Relaxed structures: In2GaAlO6

One point defect at a time was put into In2GaAlO6: In vacancy; In interstitial. The perfect cell has 30 atoms. Its lattice was held, and the atoms relaxed.

A neutral In interstitial in In2GaAlO6 (P-6m2), 30-atom cell, relaxed in PBEsol (Quantum ESPRESSO):
31
Lattice="0 5.6972 0 -4.9339 -2.8486 0 0 0 11.9614" pbc="T T T"
O -4.806 2.916 0.11
O -4.83 -0.738 1.716
O -2.975 1.882 1.717
O -1.616 4.657 1.716
In -4.787 2.884 2.267
In -3.123 0.022 2.828
In -1.489 2.855 3.026
O -1.352 0.843 3.743
O -4.736 1.083 3.73
O -3.273 3.773 3.698
In -4.714 2.86 4.982
O -1.544 2.864 5.72
O -4.331 -1.179 6.126
O -1.316 -0.277 6.32
Ga -4.666 0.615 6.262
Ga -2.299 1.306 6.405
Ga -2.596 4.173 6.434
O -4.872 0.922 8.128
O -1.662 1.244 8.206
O -3.014 3.876 8.208
In -4.857 -2.738 8.795
In -3.184 0.113 9.271
In -1.521 2.952 9.408
O -4.762 -1.018 10.104
O -1.412 -0.732 10.104
O -3.366 2.038 10.123
O -1.514 2.918 11.708
O -3.156 0.063 11.807
Al -4.793 -0.859 11.894
Al -1.54 -0.886 11.893
Al -3.142 1.944 11.892
